Crystal record: CoNi3 (P4/nmm)

The starting structure is a calculated one from the Alexandria database (agm005542268).

Method
Structure relaxed by PBEsol in our DFT code. Relaxed separately: the machine-learned potential PET-OMat-S and r2SCAN (our DFT code).

Computing times, on virtual CPUs of a shared AMD EPYC server
Method | k-points | One run
PBEsol (our DFT code) | 15×15×3 | 63 s on 1 CPU
r2SCAN (our DFT code) | 15×15×3 | 64 s on 1 CPU
MS0 (VASP) | 15×15×3 | not given
HSE06 (our DFT code) | 12×12×3 | 65 s on 12 CPUs
PET-OMat-S | n/a | under 1 s on 1 CPU
PBEsol+DMFT (w2dynamics) | 14×14×2 | not given
One run is the wall time to compute the 8-atom cell from scratch, at fixed geometry with those k-points, plus any analysis of its bands, orbitals and charges, which differs between methods. DMFT's k-points and times are for primitive cells, which can have fewer atoms, and one run covers its bands and all the iterations of its loop.

The density of states is a broadened average over interpolated bands, and can be 20% or more from the value at the Fermi level itself. Bulk CoNi3 was computed with parallel spins. At its relaxed geometry under PBEsol, the lower of two antiparallel starts ends within 15 meV per magnetic atom, so the true order is left open.

Properties
Property | PBEsol | PET-OMat-S | r2SCAN
Formation energy (eV/atom) | −0.001 | 0.000 | −0.005
Spin moment per atom (μB) | 0.87 | n/a | 1.00
Volume per atom (Å³) | 10.38 | 10.78 | 10.57
Bulk modulus (GPa) | 235 | 193 | 218
Density of states at E_F (states/eV per atom) | 1.38 | n/a | 1.09
Shear modulus (GPa) | 112 | 95 | 109

It has no band gap in PBEsol, and the states at the Fermi level are mainly Ni d and Co d. The hybrid HSE12s in our DFT code has no result, as its relaxation didn't settle in 14 steps. Dynamical mean-field theory (PBEsol+DMFT in w2dynamics; U = 7.3 eV and J = 0.88 eV on Co d; U = 8.5 eV and J = 0.93 eV on Ni d) describes the paramagnet at 600 K. Such results depend on U and J. The paramagnet is a Fermi liquid. It has a mass enhancement of 2.2 and unscreened d moments of up to 0.9 μB.

Experiment
The measured saturation moment per atom is 0.9625 μB (Wollan et al., 1962; on samples of about this composition whose sites are disordered; it includes the orbital moment), while PBEsol gives 0.87 μB.

Stability
At 0 K, PBEsol finds no imaginary vibration at the zone centre.

Structure
The crystal is tetragonal (P4/nmm). Its primitive cell in extended XYZ format, in Å:
8
Lattice="2.4471 0 0 0 2.4471 0 0 0 13.8736" pbc="T T T"
Co 1.224 0 0.86
Co 0 1.224 13.014
Ni 1.224 0 4.342
Ni 0 1.224 9.532
Ni 1.224 0 7.802
Ni 0 1.224 6.072
Ni 1.224 0 11.281
Ni 0 1.224 2.593